Relaxed structures: GaAl2P3

Biaxial strain was applied to GaAl2P3 in the (001) plane. Positive strain is tensile. The atoms and the rest of the lattice relaxed, so that the only stress is the imposed one.

GaAl2P3 (I-4m2), relaxed in PBEsol+D3(BJ) (GPAW):
{"group": "I-4m2", "cell": {"a": 3.847, "c": 16.287}, "sites": [["Al", "4e", 0, 0, 0.1668], ["Ga", "2b", 0, 0, 0.5], ["P", "2c", 0, 0.5, 0.25], ["P", "4f", 0, 0.5, 0.584]]}

GaAl2P3 (I-4m2), relaxed in MS-B86bl (VASP):
{"group": "I-4m2", "cell": {"a": 3.894, "c": 16.451}, "sites": [["Al", "4e", 0, 0, 0.1665], ["Ga", "2b", 0, 0, 0.5], ["P", "2c", 0, 0.5, 0.25], ["P", "4f", 0, 0.5, 0.5834]]}

GaAl2P3 (I-4m2), -2% biaxial strain in the (001) plane, relaxed in r2SCAN (VASP):
{"group": "I-4m2", "cell": {"a": 3.789, "c": 16.686}, "sites": [["Al", "4e", 0, 0, 0.1664], ["Ga", "2b", 0, 0, 0.5], ["P", "2c", 0, 0.5, 0.25], ["P", "4f", 0, 0.5, 0.5832]]}

GaAl2P3 (I-4m2), -2% biaxial strain in the (001) plane, relaxed in PBEsol (VASP):
{"group": "I-4m2", "cell": {"a": 3.785, "c": 16.686}, "sites": [["Al", "4e", 0, 0, 0.1663], ["Ga", "2b", 0, 0, 0.5], ["P", "2c", 0, 0.5, 0.25], ["P", "4f", 0, 0.5, 0.5828]]}

GaAl2P3 (I-4m2), -2% biaxial strain in the (001) plane, relaxed in PBEsol+D3(BJ) (GPAW):
{"group": "I-4m2", "cell": {"a": 3.77, "c": 16.624}, "sites": [["Al", "4e", 0, 0, 0.1667], ["Ga", "2b", 0, 0, 0.5], ["P", "2c", 0, 0.5, 0.25], ["P", "4f", 0, 0.5, 0.5838]]}

GaAl2P3 (I-4m2), -2% biaxial strain in the (001) plane, relaxed in MS-B86bl (VASP):
{"group": "I-4m2", "cell": {"a": 3.816, "c": 16.785}, "sites": [["Al", "4e", 0, 0, 0.1664], ["Ga", "2b", 0, 0, 0.5], ["P", "2c", 0, 0.5, 0.25], ["P", "4f", 0, 0.5, 0.5832]]}

GaAl2P3 (I-4m2), -1% biaxial strain in the (001) plane, relaxed in r2SCAN (VASP):
{"group": "I-4m2", "cell": {"a": 3.827, "c": 16.535}, "sites": [["Al", "4e", 0, 0, 0.1665], ["Ga", "2b", 0, 0, 0.5], ["P", "2c", 0, 0.5, 0.25], ["P", "4f", 0, 0.5, 0.5833]]}

GaAl2P3 (I-4m2), -1% biaxial strain in the (001) plane, relaxed in PBEsol (VASP):
{"group": "I-4m2", "cell": {"a": 3.824, "c": 16.529}, "sites": [["Al", "4e", 0, 0, 0.1663], ["Ga", "2b", 0, 0, 0.5], ["P", "2c", 0, 0.5, 0.25], ["P", "4f", 0, 0.5, 0.5829]]}

GaAl2P3 (I-4m2), -1% biaxial strain in the (001) plane, relaxed in PBEsol+D3(BJ) (GPAW):
{"group": "I-4m2", "cell": {"a": 3.808, "c": 16.457}, "sites": [["Al", "4e", 0, 0, 0.1667], ["Ga", "2b", 0, 0, 0.5], ["P", "2c", 0, 0.5, 0.25], ["P", "4f", 0, 0.5, 0.5839]]}

GaAl2P3 (I-4m2), -1% biaxial strain in the (001) plane, relaxed in MS-B86bl (VASP):
{"group": "I-4m2", "cell": {"a": 3.855, "c": 16.627}, "sites": [["Al", "4e", 0, 0, 0.1665], ["Ga", "2b", 0, 0, 0.5], ["P", "2c", 0, 0.5, 0.25], ["P", "4f", 0, 0.5, 0.5833]]}

GaAl2P3 (I-4m2), +1% biaxial strain in the (001) plane, relaxed in r2SCAN (VASP):
{"group": "I-4m2", "cell": {"a": 3.905, "c": 16.227}, "sites": [["Al", "4e", 0, 0, 0.1666], ["Ga", "2b", 0, 0, 0.5], ["P", "2c", 0, 0.5, 0.25], ["P", "4f", 0, 0.5, 0.5835]]}

GaAl2P3 (I-4m2), +1% biaxial strain in the (001) plane, relaxed in PBEsol (VASP):
{"group": "I-4m2", "cell": {"a": 3.901, "c": 16.204}, "sites": [["Al", "4e", 0, 0, 0.1664], ["Ga", "2b", 0, 0, 0.5], ["P", "2c", 0, 0.5, 0.25], ["P", "4f", 0, 0.5, 0.5831]]}

GaAl2P3 (I-4m2), +1% biaxial strain in the (001) plane, relaxed in PBEsol+D3(BJ) (GPAW):
{"group": "I-4m2", "cell": {"a": 3.885, "c": 16.112}, "sites": [["Al", "4e", 0, 0, 0.1668], ["Ga", "2b", 0, 0, 0.5], ["P", "2c", 0, 0.5, 0.25], ["P", "4f", 0, 0.5, 0.5841]]}

GaAl2P3 (I-4m2), +1% biaxial strain in the (001) plane, relaxed in MS-B86bl (VASP):
{"group": "I-4m2", "cell": {"a": 3.933, "c": 16.287}, "sites": [["Al", "4e", 0, 0, 0.1666], ["Ga", "2b", 0, 0, 0.5], ["P", "2c", 0, 0.5, 0.25], ["P", "4f", 0, 0.5, 0.5835]]}

GaAl2P3 (I-4m2), +2% biaxial strain in the (001) plane, relaxed in r2SCAN (VASP):
{"group": "I-4m2", "cell": {"a": 3.943, "c": 16.07}, "sites": [["Al", "4e", 0, 0, 0.1666], ["Ga", "2b", 0, 0, 0.5], ["P", "2c", 0, 0.5, 0.25], ["P", "4f", 0, 0.5, 0.5836]]}

GaAl2P3 (I-4m2), +2% biaxial strain in the (001) plane, relaxed in PBEsol (VASP):
{"group": "I-4m2", "cell": {"a": 3.94, "c": 16.037}, "sites": [["Al", "4e", 0, 0, 0.1665], ["Ga", "2b", 0, 0, 0.5], ["P", "2c", 0, 0.5, 0.25], ["P", "4f", 0, 0.5, 0.5833]]}

GaAl2P3 (I-4m2), +2% biaxial strain in the (001) plane, relaxed in PBEsol+D3(BJ) (GPAW):
{"group": "I-4m2", "cell": {"a": 3.924, "c": 15.932}, "sites": [["Al", "4e", 0, 0, 0.1669], ["Ga", "2b", 0, 0, 0.5], ["P", "2c", 0, 0.5, 0.25], ["P", "4f", 0, 0.5, 0.5842]]}

GaAl2P3 (I-4m2), +2% biaxial strain in the (001) plane, relaxed in MS-B86bl (VASP):
{"group": "I-4m2", "cell": {"a": 3.972, "c": 16.149}, "sites": [["Al", "4e", 0, 0, 0.1666], ["Ga", "2b", 0, 0, 0.5], ["P", "2c", 0, 0.5, 0.25], ["P", "4f", 0, 0.5, 0.5837]]}

GaAl2P3 (I-4m2), +2% biaxial strain in the (001) plane, other dimensions held, relaxed in r2SCAN (VASP):
{"group": "I-4m2", "cell": {"a": 3.943, "c": 16.381}, "sites": [["Al", "4e", 0, 0, 0.1666], ["Ga", "2b", 0, 0, 0.5], ["P", "2c", 0, 0.5, 0.25], ["P", "4f", 0, 0.5, 0.5836]]}

GaAl2P3 (I-4m2), +2% biaxial strain in the (001) plane, other dimensions held, relaxed in PBEsol (VASP):
{"group": "I-4m2", "cell": {"a": 3.94, "c": 16.368}, "sites": [["Al", "4e", 0, 0, 0.1665], ["Ga", "2b", 0, 0, 0.5], ["P", "2c", 0, 0.5, 0.25], ["P", "4f", 0, 0.5, 0.5832]]}

GaAl2P3 (I-4m2), +2% biaxial strain in the (001) plane, other dimensions held, relaxed in PBEsol+D3(BJ) (GPAW):
{"group": "I-4m2", "cell": {"a": 3.924, "c": 16.287}, "sites": [["Al", "4e", 0, 0, 0.1668], ["Ga", "2b", 0, 0, 0.5], ["P", "2c", 0, 0.5, 0.25], ["P", "4f", 0, 0.5, 0.5841]]}

GaAl2P3 (I-4m2), +2% biaxial strain in the (001) plane, other dimensions held, relaxed in MS-B86bl (VASP):
{"group": "I-4m2", "cell": {"a": 3.972, "c": 16.45}, "sites": [["Al", "4e", 0, 0, 0.1666], ["Ga", "2b", 0, 0, 0.5], ["P", "2c", 0, 0.5, 0.25], ["P", "4f", 0, 0.5, 0.5837]]}
